Relaxed structures: Hf2SnGeO8

One point defect at a time was put into Hf2SnGeO8: O vacancy (next to 1 Ge and 2 Hf); Hf vacancy. The perfect cell has 36 atoms. Its lattice was held, and the atoms relaxed.

Hf2SnGeO8 (C2/m), relaxed in r2SCAN (VASP):
{"group": "C2/m", "cell": {"a": 9.386, "b": 6.247, "c": 4.736, "beta": 90.5}, "sites": [["Ge", "2c", 0, 0, 0.5], ["Hf", "4e", 0.25, 0.25, 0], ["O", "4i", 0.1454, 0.5, 0.8173], ["O", "4i", 0.1497, 0, 0.787], ["O", "8j", 0.0955, 0.232, 0.3133], ["Sn", "2d", 0, 0.5, 0.5]]}

Hf2SnGeO8 (C2/m), relaxed in PBEsol (VASP):
{"group": "C2/m", "cell": {"a": 9.394, "b": 6.243, "c": 4.742, "beta": 90.44}, "sites": [["Ge", "2c", 0, 0, 0.5], ["Hf", "4e", 0.25, 0.25, 0], ["O", "4i", 0.1455, 0.5, 0.8181], ["O", "4i", 0.1502, 0, 0.7882], ["O", "8j", 0.0958, 0.2318, 0.313], ["Sn", "2d", 0, 0.5, 0.5]]}

A neutral O vacancy (next to 1 Ge and 2 Hf) in Hf2SnGeO8 (C2/m), 36-atom cell, relaxed in r2SCAN (VASP):
35
Lattice="-4.6728 -3.1234 4.7158 4.7136 -3.1234 4.7566 0.0204 6.2469 4.7362" pbc="T T T"
Ge -0.438 -0.001 2.814
O 0.874 -1.448 3.305
O 0.896 1.477 3.271
Hf 2.357 -1.538 4.741
Hf -2.394 -1.69 4.809
O -3.271 -0.01 5.54
O 1.418 -3.131 5.604
O 1.428 3.128 5.594
O -3.149 -3.189 5.668
O 1.437 0.023 5.73
O -0.826 -1.437 6.166
O -0.853 1.44 6.165
O -0.913 4.79 6.24
O 3.779 -1.653 6.259
Sn 0.046 -3.129 7.084
Ge 0.061 0.01 7.079
Sn 4.72 -0.021 7.103
Sn 0.065 3.154 7.078
O -3.743 1.662 7.934
O 0.963 -4.789 7.985
O 0.982 -1.475 7.97
O 0.948 1.454 7.971
O -1.318 -0.031 8.412
O -1.31 3.127 8.547
O 3.347 3.148 8.459
O -1.308 -3.125 8.579
O 3.361 -0.015 8.628
Hf -2.299 -1.555 9.418
Hf -2.261 1.551 9.424
Hf 2.448 1.605 9.449
Hf 2.308 -1.473 9.571
O 1.443 0.03 10.477
O -0.828 -1.45 10.935
O -0.812 1.437 10.933
Ge 0.049 0 11.844

A neutral O vacancy (next to 1 Ge and 2 Hf) in Hf2SnGeO8 (C2/m), 36-atom cell, relaxed in PBEsol (VASP):
35
Lattice="-4.6787 -3.1214 4.7239 4.715 -3.1214 4.7602 0.0182 6.2427 4.7421" pbc="T T T"
Ge -0.442 0 2.826
O 0.876 -1.449 3.312
O 0.902 1.477 3.273
Hf 2.356 -1.536 4.749
Hf -2.4 -1.693 4.82
O -3.278 -0.011 5.538
O 1.42 -3.133 5.607
O 1.428 3.124 5.595
O -3.159 -3.193 5.675
O 1.436 0.026 5.727
O -0.832 -1.436 6.17
O -0.862 1.437 6.17
O -0.922 4.784 6.247
O 3.771 -1.65 6.268
Sn 0.046 -3.127 7.094
Ge 0.058 0.011 7.085
Sn 4.72 -0.021 7.109
Sn 0.061 3.152 7.086
O -3.744 1.662 7.944
O 0.966 -4.787 7.997
O 0.985 -1.472 7.979
O 0.951 1.452 7.979
O -1.323 -0.031 8.429
O 3.345 3.151 8.475
O -1.312 -3.125 8.594
O 3.359 -0.02 8.642
O -1.316 3.126 8.563
Hf -2.303 -1.554 9.428
Hf -2.266 1.547 9.436
Hf 2.45 1.606 9.455
Hf 2.3 -1.467 9.586
O 1.439 0.038 10.482
O -0.838 -1.447 10.949
O -0.822 1.437 10.947
Ge 0.042 0.002 11.86

A neutral Hf vacancy in Hf2SnGeO8 (C2/m), 36-atom cell, spin-polarized, relaxed in r2SCAN (VASP):
{"group": "P-1", "cell": {"a": 7.337, "b": 7.389, "c": 7.839, "alpha": 86.92, "beta": 87.28, "gamma": 79.2}, "sites": [["Ge", "1h", 0.5, 0.5, 0.5], ["Ge", "2i", 0.1465, 0.1713, 0.1655], ["Hf", "1g", 0, 0.5, 0.5], ["Hf", "2i", 0.168, 0.6734, 0.1633], ["Hf", "2i", 0.3393, 0.8407, 0.8115], ["O", "2i", 0.0622, 0.2504, 0.3825], ["O", "2i", 0.0857, 0.3716, 0.726], ["O", "2i", 0.0887, 0.7783, 0.9248], ["O", "2i", 0.1094, 0.934, 0.2525], ["O", "2i", 0.1982, 0.4071, 0.0733], ["O", "2i", 0.2473, 0.9475, 0.5993], ["O", "2i", 0.2568, 0.56, 0.4066], ["O", "2i", 0.2722, 0.0888, 0.9489], ["O", "2i", 0.3969, 0.5773, 0.7184], ["O", "2i", 0.397, 0.1021, 0.2173], ["O", "2i", 0.4154, 0.7089, 0.0603], ["O", "2i", 0.4442, 0.2663, 0.581], ["Sn", "1b", 0, 0, 0.5], ["Sn", "2i", 0.3323, 0.338, 0.8416]]}

A neutral Hf vacancy in Hf2SnGeO8 (C2/m), 36-atom cell, spin-polarized, relaxed in PBEsol (VASP):
{"group": "P-1", "cell": {"a": 7.345, "b": 7.392, "c": 7.84, "alpha": 86.86, "beta": 87.18, "gamma": 79.2}, "sites": [["Ge", "1h", 0.5, 0.5, 0.5], ["Ge", "2i", 0.1469, 0.1721, 0.1631], ["Hf", "1g", 0, 0.5, 0.5], ["Hf", "2i", 0.1701, 0.67, 0.1612], ["Hf", "2i", 0.3498, 0.8395, 0.8134], ["O", "2i", 0.0523, 0.2515, 0.3805], ["O", "2i", 0.081, 0.3712, 0.727], ["O", "2i", 0.0879, 0.7822, 0.9265], ["O", "2i", 0.1165, 0.9325, 0.2547], ["O", "2i", 0.1994, 0.4068, 0.0668], ["O", "2i", 0.2427, 0.9646, 0.6083], ["O", "2i", 0.2547, 0.555, 0.4021], ["O", "2i", 0.2707, 0.0873, 0.9442], ["O", "2i", 0.3906, 0.5825, 0.7181], ["O", "2i", 0.3912, 0.117, 0.2231], ["O", "2i", 0.4165, 0.7095, 0.0588], ["O", "2i", 0.457, 0.2706, 0.5861], ["Sn", "1b", 0, 0, 0.5], ["Sn", "2i", 0.3356, 0.3332, 0.8296]]}
